Relaxed structures: NbSSe

One point defect at a time was put into NbSSe: Se-on-S antisite (site 2 of 2); Nb vacancy (next to 4 S and 2 Se); H interstitial. The perfect cell has 36 atoms. Its lattice was held, and the atoms relaxed.

NbSSe (Pm), relaxed in r2SCAN+D3(BJ):
{"group": "Pm", "cell": {"a": 5.899, "b": 3.398, "c": 6.541, "beta": 107.85}, "sites": [["Nb", "1a", 0.3162, 0, 0.9977], ["Nb", "1b", 0.8491, 0.5, 0.997], ["S", "1b", 0.0832, 0.5, 0.746], ["S", "1b", 0.2537, 0.5, 0.2498], ["Se", "1a", 0.5734, 0, 0.7346], ["Se", "1a", 0.7531, 0, 0.261]]}

A neutral Se-on-S antisite (site 2 of 2) in NbSSe (Pm), 36-atom cell, relaxed in r2SCAN+D3(BJ):
36
Lattice="5.8987 6.7963 -0.0181 1.986 -6.7963 -6.2325 -3.9127 6.7963 -6.2144" pbc="T T T"
S 2.977 5.091 -10.879
Se 0.06 -0.003 -10.802
Se 0.061 3.399 -10.808
Se 0.994 1.698 -7.934
Se 3.972 3.404 -7.853
Se 3.95 6.788 -7.857
S 0.985 -1.712 -7.78
Se 3.97 -0.002 -7.85
S 6.883 1.7 -7.8
Se -1.948 3.404 -7.839
S 0.991 5.108 -7.781
S 0.985 8.495 -7.786
Nb 2.865 -5.106 -6.216
Nb 2.872 -1.703 -6.217
Nb 0.102 -0.03 -6.203
Nb 6.026 0.002 -6.221
Nb 2.895 1.711 -6.197
Nb 0.108 3.43 -6.202
Nb 6.018 3.395 -6.216
Nb -3.03 5.107 -6.197
Nb 2.867 5.092 -6.204
Nb 0.112 6.796 -6.21
Nb 2.869 8.492 -6.213
Nb 0.113 10.192 -6.216
S 0.983 1.698 -4.681
S 6.897 1.698 -4.654
S 0.996 -1.702 -4.638
Se 3.979 -0.003 -4.581
Se -1.931 3.398 -4.566
Se 3.981 3.401 -4.567
S 0.99 5.106 -4.635
Se 3.97 6.799 -4.576
S 0.988 8.498 -4.649
Se 1.975 0.003 -1.636
Se 1.972 3.394 -1.633
S 4.897 5.098 -1.568

A neutral Se-on-S antisite (site 2 of 2) in NbSSe (Pm), 36-atom cell, relaxed in PBE+D3(BJ) (doubtful: it relaxed to a cell whose proportions differ from the given one's by over 8%):
36
Lattice="5.8392 6.7327 -0.0253 1.974 -6.7327 -6.0635 -3.8652 6.7327 -6.0382" pbc="T T T"
S 2.97 5.044 -10.535
Se 0.068 -0.005 -10.439
Se 0.071 3.371 -10.441
Se 0.995 1.683 -7.77
Se 3.933 -0.002 -7.717
Se -1.925 3.369 -7.699
Se 3.932 3.372 -7.712
Se 3.913 6.725 -7.721
S 0.985 -1.694 -7.616
S 0.988 5.057 -7.613
S 0.986 8.415 -7.623
Nb 2.871 -1.679 -6.051
Nb 5.949 0 -6.055
Nb 5.948 3.364 -6.052
Nb 2.87 -5.051 -6.049
Nb 0.091 -0.024 -6.026
Nb 2.898 1.688 -6.029
Nb 0.091 3.393 -6.026
Nb -2.971 5.046 -6.025
Nb 2.871 5.051 -6.037
Nb 0.102 6.735 -6.039
Nb 2.869 8.414 -6.047
Nb 0.103 10.098 -6.043
S 1.001 -1.686 -4.463
S 0.993 1.683 -4.501
S 6.841 1.681 -4.489
S 0.994 5.057 -4.462
S 0.994 8.418 -4.475
Se 3.941 -0.005 -4.382
Se -1.909 3.364 -4.361
Se 3.941 3.369 -4.375
Se 3.933 6.737 -4.381
Se 1.945 0.001 -1.663
Se 1.944 3.365 -1.665
S 4.849 5.051 -1.581
S 4.849 8.416 -1.577

A neutral Nb vacancy (next to 4 S and 2 Se) in NbSSe (Pm), 36-atom cell, relaxed in r2SCAN+D3(BJ):
35
Lattice="5.8987 6.7963 -0.0181 1.986 -6.7963 -6.2325 -3.9127 6.7963 -6.2144" pbc="T T T"
Se 0.205 0.021 -11.1
S 2.928 5.121 -10.884
Se 0.059 3.407 -10.769
Se 3.981 3.348 -7.875
Se -1.907 3.467 -7.87
S 1.103 4.881 -7.925
Se 3.883 6.8 -7.884
S 1.1 8.729 -7.926
S 0.958 -1.707 -7.797
Se 3.936 -0.022 -7.847
S 0.952 1.644 -7.77
S 6.883 1.688 -7.801
Se -1.588 6.821 -7.257
Nb 2.759 5.008 -6.257
Nb 2.782 8.581 -6.255
Nb 2.803 -4.962 -6.185
Nb 2.839 -1.735 -6.219
Nb 0.029 -0.03 -6.23
Nb 5.976 0.035 -6.205
Nb 2.869 1.715 -6.218
Nb 0.162 3.423 -6.217
Nb 5.991 3.398 -6.234
Nb -3.061 4.983 -6.165
Nb 0.142 10.153 -6.231
S 0.952 -1.692 -4.652
S 0.94 1.644 -4.684
Se 3.921 -0.02 -4.569
S 6.861 1.714 -4.635
Se 3.974 3.382 -4.599
S 1.067 4.935 -4.594
Se 3.873 6.797 -4.649
S 1.069 8.647 -4.614
Se -1.907 3.407 -4.547
Se 1.96 3.396 -1.662
S 4.887 5.162 -1.541

A neutral Nb vacancy (next to 4 S and 2 Se) in NbSSe (Pm), 36-atom cell, relaxed in PBE+D3(BJ) (doubtful: it relaxed to a cell whose proportions differ from the given one's by over 8%):
35
Lattice="5.8392 6.7327 -0.0253 1.974 -6.7327 -6.0635 -3.8652 6.7327 -6.0382" pbc="T T T"
S 2.929 5.069 -10.531
Se 0.075 3.372 -10.418
S 1.07 8.62 -7.751
Se 3.902 -0.018 -7.703
Se 3.921 3.318 -7.728
Se -1.894 3.419 -7.715
S 1.068 4.867 -7.74
Se 3.843 6.734 -7.728
S 0.958 -1.687 -7.636
S 0.95 1.638 -7.605
Se -1.554 6.756 -7.161
Nb 0.03 -0.031 -6.053
Nb 5.931 3.365 -6.075
Nb 2.749 4.975 -6.074
Nb 2.763 8.488 -6.072
Nb 0.127 10.074 -6.058
Nb 2.796 -4.926 -6.039
Nb 2.836 -1.701 -6.049
Nb 5.921 0.025 -6.036
Nb 2.861 1.684 -6.043
Nb 0.146 3.38 -6.038
Nb -3.016 4.949 -6.009
Se -1.669 6.753 -4.732
S 0.957 -1.681 -4.471
S 0.944 1.631 -4.495
S 6.811 1.696 -4.469
Se 3.892 -0.023 -4.366
Se 3.947 3.345 -4.41
Se -1.887 3.382 -4.357
S 1.065 4.897 -4.401
Se 3.844 6.733 -4.449
S 1.067 8.569 -4.412
Se 1.932 3.374 -1.691
S 4.832 5.106 -1.567
S 4.835 8.4 -1.592

A neutral H interstitial in NbSSe (Pm), 36-atom cell, relaxed in r2SCAN+D3(BJ):
37
Lattice="5.8987 6.7963 -0.0181 1.986 -6.7963 -6.2325 -3.9127 6.7963 -6.2144" pbc="T T T"
Se 0.036 3.425 -10.753
S 2.934 5.174 -10.849
Se 0.046 0.049 -10.745
Se 3.91 3.492 -7.888
S 0.999 -5.052 -7.79
Se 3.89 -0.002 -7.846
Se -1.96 3.448 -7.783
S 0.974 5.152 -7.751
Se 3.943 6.853 -7.818
S 0.94 -1.691 -7.722
S 0.997 1.733 -7.7
S 0.949 8.545 -7.729
Nb 2.813 -5.072 -6.166
Nb 2.849 -1.677 -6.167
Nb 0.085 0.012 -6.164
Nb 5.946 0.13 -6.186
Nb 2.965 1.792 -6.174
H 4.91 1.752 -6.186
Nb 5.935 3.372 -6.187
Nb 0.12 3.477 -6.168
Nb 2.849 5.122 -6.173
Nb 0.079 6.827 -6.166
Nb 2.852 8.532 -6.17
Nb 0.079 10.252 -6.161
Nb -3.06 5.178 -6.149
S 0.944 -1.692 -4.615
S 1.003 1.735 -4.642
S 6.901 1.745 -4.57
S 0.981 5.15 -4.594
S 0.956 8.542 -4.611
Se 3.906 -0.001 -4.513
Se -1.942 3.445 -4.54
Se 3.925 3.494 -4.475
Se 3.955 6.852 -4.54
Se 1.954 0.048 -1.59
Se 1.948 3.427 -1.577
S 4.857 5.171 -1.504

A neutral H interstitial in NbSSe (Pm), 36-atom cell, relaxed in PBE+D3(BJ) (doubtful: it relaxed to a cell whose proportions differ from the given one's by over 8%):
37
Lattice="5.8392 6.7327 -0.0253 1.974 -6.7327 -6.0635 -3.8652 6.7327 -6.0382" pbc="T T T"
S 2.936 5.124 -10.509
Se 0.052 0.053 -10.369
Se 0.043 3.399 -10.386
Se 3.872 3.446 -7.752
Se 3.863 0.009 -7.714
Se 3.9 6.78 -7.678
S 0.948 -1.669 -7.56
Se -1.941 3.413 -7.64
S 0.975 5.103 -7.585
S 0.95 8.46 -7.558
S 0.988 1.72 -7.544
Nb 2.826 -5.024 -6.001
Nb 2.85 -1.639 -6
Nb 0.074 0.022 -5.992
Nb 5.879 0.115 -6.024
H 4.856 1.735 -6.025
Nb 2.938 1.759 -6.007
Nb 0.105 3.439 -5.997
Nb 5.86 3.358 -6.024
Nb -2.983 5.129 -5.977
Nb 2.86 5.062 -6.006
Nb 0.06 6.748 -5.993
Nb 2.856 8.455 -6.003
Nb 0.065 10.162 -5.988
S 0.999 1.722 -4.461
S 0.956 -1.671 -4.442
S 6.842 1.733 -4.414
S 0.985 5.1 -4.421
S 0.961 8.456 -4.442
Se 3.884 0.01 -4.316
Se -1.923 3.412 -4.339
Se 3.892 3.449 -4.282
Se 3.915 6.779 -4.349
Se 1.923 0.052 -1.63
S -0.979 1.732 -1.556
Se 1.918 3.402 -1.607
S 4.818 5.119 -1.516
